Relaxed structures: Fe

Shear strain was applied to pure Fe between [0001] and [1-100]. The strain is the decrease of the right angle between them, in hundredths of a radian. Only the atoms relaxed in the strained cells.

Fe (P63/mmc), relaxed in vdW-DF2 (VASP):
{"group": "P6_3/mmc", "cell": {"a": 2.511, "c": 3.964}, "sites": [["Fe", "2c", "1/3", "2/3", 0.25]]}

Fe (P63/mmc), relaxed in WC (GPAW):
{"group": "P6_3/mmc", "cell": {"a": 2.444, "c": 3.866}, "sites": [["Fe", "2c", "1/3", "2/3", 0.25]]}

Fe (P63/mmc), relaxed in vdW-DF-cx (VASP):
{"group": "P6_3/mmc", "cell": {"a": 2.434, "c": 3.848}, "sites": [["Fe", "2c", "1/3", "2/3", 0.25]]}

Fe (P63/mmc), relaxed in revTPSS (VASP):
{"group": "P6_3/mmc", "cell": {"a": 2.43, "c": 3.845}, "sites": [["Fe", "2c", "1/3", "2/3", 0.25]]}

Fe (P63/mmc), +0.75% shear strain between [0001] and [1-100], relaxed in r2SCAN (our DFT code):
{"group": "C2/m", "cell": {"a": 4.216, "b": 2.434, "c": 3.845, "beta": 90.43}, "sites": [["Fe", "4i", 0.1667, 0.5, 0.25]]}

Fe (P63/mmc), +0.75% shear strain between [0001] and [1-100], relaxed in PBEsol (our DFT code):
{"group": "C2/m", "cell": {"a": 4.207, "b": 2.429, "c": 3.841, "beta": 90.43}, "sites": [["Fe", "4i", 0.1667, 0.5, 0.25]]}

Fe (P63/mmc), +0.75% shear strain between [0001] and [1-100], relaxed in vdW-DF2 (VASP):
{"group": "C2/m", "cell": {"a": 4.35, "b": 2.511, "c": 3.964, "beta": 90.43}, "sites": [["Fe", "4i", 0.1667, 0.5, 0.25]]}

Fe (P63/mmc), +0.75% shear strain between [0001] and [1-100], relaxed in revTPSS (VASP):
{"group": "C2/m", "cell": {"a": 4.208, "b": 2.43, "c": 3.845, "beta": 90.43}, "sites": [["Fe", "4i", 0.1667, 0.5, 0.25]]}

Fe (P63/mmc), +0.75% shear strain between [0001] and [1-100], relaxed in HSE06 (our DFT code):
{"group": "C2/m", "cell": {"a": 4.189, "b": 2.419, "c": 3.787, "beta": 90.43}, "sites": [["Fe", "4i", 0.1667, 0.5, 0.25]]}

Fe (P63/mmc), +1.5% shear strain between [0001] and [1-100], relaxed in r2SCAN (our DFT code):
{"group": "C2/m", "cell": {"a": 4.216, "b": 2.434, "c": 3.845, "beta": 90.86}, "sites": [["Fe", "4i", 0.1667, 0.5, 0.25]]}

Fe (P63/mmc), +1.5% shear strain between [0001] and [1-100], relaxed in PBEsol (our DFT code):
{"group": "C2/m", "cell": {"a": 4.207, "b": 2.429, "c": 3.841, "beta": 90.86}, "sites": [["Fe", "4i", 0.1667, 0.5, 0.25]]}

Fe (P63/mmc), +1.5% shear strain between [0001] and [1-100], relaxed in vdW-DF2 (VASP):
{"group": "C2/m", "cell": {"a": 4.35, "b": 2.511, "c": 3.964, "beta": 90.86}, "sites": [["Fe", "4i", 0.1667, 0.5, 0.25]]}

Fe (P63/mmc), +1.5% shear strain between [0001] and [1-100], relaxed in revTPSS (VASP):
{"group": "C2/m", "cell": {"a": 4.208, "b": 2.43, "c": 3.845, "beta": 90.86}, "sites": [["Fe", "4i", 0.1667, 0.5, 0.25]]}

Fe (P63/mmc), +1.5% shear strain between [0001] and [1-100], relaxed in HSE06 (our DFT code):
{"group": "C2/m", "cell": {"a": 4.189, "b": 2.419, "c": 3.787, "beta": 90.86}, "sites": [["Fe", "4i", 0.1667, 0.5, 0.25]]}

Fe (P63/mmc), +2.25% shear strain between [0001] and [1-100], relaxed in r2SCAN (our DFT code):
{"group": "C2/m", "cell": {"a": 4.216, "b": 2.434, "c": 3.845, "beta": 91.29}, "sites": [["Fe", "4i", 0.1668, 0.5, 0.25]]}

Fe (P63/mmc), +2.25% shear strain between [0001] and [1-100], relaxed in PBEsol (our DFT code):
{"group": "C2/m", "cell": {"a": 4.208, "b": 2.429, "c": 3.841, "beta": 91.29}, "sites": [["Fe", "4i", 0.1668, 0.5, 0.25]]}

Fe (P63/mmc), +2.25% shear strain between [0001] and [1-100], relaxed in vdW-DF2 (VASP):
{"group": "C2/m", "cell": {"a": 4.35, "b": 2.511, "c": 3.964, "beta": 91.29}, "sites": [["Fe", "4i", 0.1668, 0.5, 0.25]]}

Fe (P63/mmc), +2.25% shear strain between [0001] and [1-100], relaxed in vdW-DF-cx (VASP):
{"group": "C2/m", "cell": {"a": 4.216, "b": 2.434, "c": 3.848, "beta": 91.29}, "sites": [["Fe", "4i", 0.1668, 0.5, 0.25]]}

Fe (P63/mmc), +2.25% shear strain between [0001] and [1-100], relaxed in revTPSS (VASP):
{"group": "C2/m", "cell": {"a": 4.209, "b": 2.43, "c": 3.845, "beta": 91.29}, "sites": [["Fe", "4i", 0.1668, 0.5, 0.25]]}

Fe (P63/mmc), +2.25% shear strain between [0001] and [1-100], relaxed in HSE06 (our DFT code):
{"group": "C2/m", "cell": {"a": 4.189, "b": 2.419, "c": 3.787, "beta": 91.29}, "sites": [["Fe", "4i", 0.1668, 0.5, 0.25]]}
